Relaxed structures: InGa2Al2As5

In InGa2Al2As5, one As atom in 15 (next to 3 Ga and 1 In) was replaced by S or Sn. All runs used one cell of 30 atoms, in which the atoms and the lattice relaxed.

S substituting for As (next to 3 Ga and 1 In) in InGa2Al2As5 (Cm), 1 in 15, relaxed in PBEsol (VASP):
30
Lattice="-6.1234 -3.5353 0.0182 6.1136 -3.5184 -0.0091 2.0039 1.157 16.6148" pbc="T T T"
S -0.001 -4.699 0.655
As -2.026 -1.182 0.699
As 2.042 -1.158 0.69
In -0.034 -4.718 3.293
In 4.055 -4.706 3.309
In 2.022 -1.184 3.309
As 2.013 -5.88 4.318
As -0.017 -2.365 4.318
As 4.062 -2.353 4.321
Al 1.993 -5.887 6.772
Al -0.032 -2.378 6.772
Al 4.053 -2.359 6.775
As -2.077 -3.54 7.559
As 2.011 -3.537 7.554
As -0.025 -0.024 7.55
Al -2.06 -3.538 10.027
Al 2.022 -3.531 10.024
Al -0.015 -0.01 10.018
As -0.018 -4.709 10.807
As -2.049 -1.186 10.815
As 2.027 -1.176 10.806
Ga -0.044 -4.724 13.27
Ga -2.06 -1.201 13.279
Ga 2.009 -1.178 13.27
As 4.038 -2.367 14.043
As 2.005 -5.872 14.054
As -0.014 -2.376 14.054
Ga -4.12 -2.387 16.502
Ga -0.049 -2.369 16.492
Ga 4.059 -2.355 16.482

Sn substituting for As (next to 3 Ga and 1 In) in InGa2Al2As5 (Cm), 1 in 15, relaxed in PBEsol (VASP):
30
Lattice="-6.1223 -3.5347 0 6.1252 -3.5397 0 2.0408 1.1783 16.7517" pbc="T T T"
Sn 0.001 -4.717 0.716
As 4.085 -4.716 0.672
As 2.044 -1.181 0.672
In 4.083 -4.718 3.317
In 2.041 -1.181 3.317
In 0.003 -4.716 3.434
As -4.059 -2.372 4.407
As 4.059 -2.374 4.406
As -0.001 -2.33 4.407
Al -4.063 -2.367 6.849
Al 4.072 -2.366 6.848
Al 0.001 -2.337 6.849
As -2.026 -3.542 7.636
As 2.033 -3.543 7.621
As 6.127 -3.525 7.636
Al -2.038 -3.539 10.101
Al 2.038 -3.541 10.082
Al 6.124 -3.536 10.101
As 0.006 -4.714 10.881
As 4.075 -4.716 10.869
As 2.039 -1.189 10.869
Ga 0.013 -4.71 13.342
Ga 4.073 -4.712 13.333
Ga 2.041 -1.193 13.333
As -4.081 -2.381 14.128
As -0.02 -2.345 14.128
As 4.102 -2.349 14.129
Ga -0.067 -2.315 16.585
Ga 4.154 -2.319 16.585
Ga 2.044 1.098 16.585
